Crystal record: Cs4Rb2V2O7 (P21/c)

The starting structure is that of Cs6Cr2O7 (P21/c), with Cr replaced by V, and the Cs on one of its sites replaced by Rb.

VASP relaxed the atoms and the lattice in PBE+U, with PBE PAW potentials (O, V_pv, Rb_sv, Cs_sv), a 520 eV cutoff, Gaussian smearing of 0.05 eV, U = 3.25 eV on V d and 4×2×2 k-points along the computed cell's own vectors. r2SCAN was run once at that geometry, with no U, from the same starting spins. The spins are collinear and spin–orbit coupling is left out, so no moment has an orbital part. An atom's moment is the part within a sphere round it, so the atoms' moments needn't add up to the cell's. In a test, such moments on V to Ni lay typically 0.2 to 0.4 μB from measured ordered moments. In a test, a search of spin orders like the one below ended with antiparallel spins for three in four known antiferromagnets, and with parallel ones for seven in eight ferromagnets.

Computing times, on virtual CPUs of a shared server
Method | k-points | Work | Runs | Total CPU time
PBE+U (VASP) | 4×2×2 | 1 cell of 30 atoms, relaxed | 13 | 18 h
r2SCAN (VASP) | 4×2×2 | 1 cell of 30 atoms, fixed geometry | 1 | 3 h
A total includes any relaxation, mostly from another method's geometry, and further runs for band edges, spin states, other properties or references, whose cells and meshes can differ.

The PBE+U formation energy is against the pure elements, each relaxed by the same method but with no U on V. It includes the fitted corrections of Wang et al. (2021) that the Materials Project uses: −0.687 eV for each O and −1.700 eV for each V. In a test on known compounds, such values lay typically 0.05 eV per atom from measured enthalpies, and over 0.18 in one case of ten. It doesn't show whether the crystal is stable against other compounds.

The crystal is monoclinic (P21/c). Its 30-atom cell in POSCAR format:
Cs4Rb2V2O7
1.0
7.1602 0 0.0503
0 9.8968 0
-6.9376 0 10.1655
O V Rb Cs
14 4 4 8
Direct
0 0 0
0 0.5 0.5
0.2536 0.8979 0.2909
0.7464 0.3979 0.2091
0.7464 0.1021 0.7091
0.2536 0.6021 0.7909
0.9932 0.7196 0.0678
0.0068 0.2196 0.4322
0.0068 0.2804 0.9322
0.9932 0.7804 0.5678
0.4318 0.8536 0.1247
0.5682 0.3536 0.3753
0.5682 0.1464 0.8753
0.4318 0.6464 0.6247
0.818 0.3648 0.3735
0.818 0.1352 0.8735
0.182 0.8648 0.1265
0.182 0.6352 0.6265
0.5601 0.646 0.4331
0.4399 0.146 0.0669
0.4399 0.354 0.5669
0.5601 0.854 0.9331
0.0931 0.2085 0.2206
0.9069 0.7085 0.2794
0.9069 0.7915 0.7794
0.0931 0.2915 0.7206
0.299 0.5266 0.0525
0.701 0.0266 0.4475
0.701 0.4734 0.9475
0.299 0.9734 0.5525

Spin moments in μB, in the same order of atoms:
PBE+U: 0.00 0.00 0.01 −0.01 −0.01 0.01 0.00 0.00 0.00 0.00 0.02 −0.02 −0.02 0.02 0.94 0.94 −0.94 −0.94 0.00 0.00 0.00 0.00 0.00 0.00 0.00 0.00 0.00 0.00 0.00 0.00
r2SCAN: 0.00 0.00 0.00 0.00 0.00 0.00 0.00 0.00 0.00 0.00 0.02 −0.02 −0.02 0.02 0.86 0.86 −0.86 −0.86 0.00 0.00 0.00 0.00 0.00 0.00 0.00 0.00 0.00 0.00 0.00 0.00

Net spin moment of the 30-atom cell: PBE+U gives 0.00 μB, r2SCAN gives 0.00 μB
Formation energy: PBE+U gives −2.066 eV/atom
Volume: PBE+U gives 24.13 Å³ per atom

In PBE+U the state given has antiparallel spins that cancel, and a gap at the computed k-points. Its spins started with sizes of 3 μB on V. The crystal was first relaxed from a start with parallel spins, and two other patterns of signs were then tried at that geometry. The lower lay 135 meV per atom of V below the first state, so it was relaxed in its turn and is the one given. The first had parallel spins, with a net moment of 4.00 μB for this cell. An order that wasn't tried may lie lower. The relaxation kept the symmetry of the atoms and their starting spins. Any distortions of under 0.02 Å were then averaged out.